Orthorhombic Sc2In3AlN6 from first principles

The starting structure is that of ScN (Fm-3m), with 1/2 of the Sc replaced by In and 1/6 of the Sc replaced by Al in one ordered arrangement.

How was it computed?
We optimised the atoms and lattice with plane-wave PBEsol in VASP, keeping the symmetry. We then ran revTPSS (VASP) on the result. For comparison we relaxed it with the machine-learned potential PET-MAD-S 1.6.

Computing times, on virtual CPUs of a shared server
Method | k-points | Work | Runs | Total CPU time
PBEsol (VASP) | 6×6×6 | 6 cells of 12 atoms, relaxed | 42 | 2.5 h
revTPSS (VASP) | 6×6×6 | 2 cells of 12 atoms, fixed geometry | 13 | 67 min
PET-MAD-S 1.6 | n/a | 6 cells of 12 atoms, relaxed, some with phonons | 78 | 0.6 min
This crystal was computed as one of a series. A total includes any relaxation, mostly from another method's geometry, and further runs for band edges, spin states, other properties or references, whose cells and meshes can differ.

A machine-learned potential finds that this structure, once disturbed, distorts and gains at least 10 meV per atom.

What does the calculation predict?
Band gap (eV): PBEsol gives 1.27, revTPSS gives 1.25
Formation energy (eV/atom): PBEsol gives −0.732, PET-MAD-S 1.6 gives −0.847
Volume per atom (Å³): PBEsol gives 11.54, PET-MAD-S 1.6 gives 11.51
Harmonic-mean electron mass (m_e): PBEsol gives 0.186, revTPSS gives 0.170
Harmonic-mean hole mass (m_e): revTPSS gives 1.70

In PBEsol the gap is indirect; the valence edge is mainly N p; the conduction edge is mainly N s and In s.

What is known of its stability?
At 0 K, PET-MAD-S 1.6 finds it unstable, with imaginary vibration at the zone centre (down to 224i cm⁻¹).

Where are the atoms?
The crystal is orthorhombic (Amm2). Its primitive cell in POSCAR format:
Sc2In3AlN6
1.0
0 4.5284 0
2.2762 0 -6.7147
-2.2762 0 -6.7147
N Al Sc In
6 1 2 3
Direct
0.5 0.6661 0.6661
0 0.8354 0.8354
0.5 0.0072 0.0072
0 0.1774 0.1774
0.5 0.3317 0.3317
0 0.4836 0.4836
0 0.3318 0.3318
0 0.9965 0.9965
0.5 0.1703 0.1703
0.5 0.4981 0.4981
0 0.6668 0.6668
0.5 0.8352 0.8352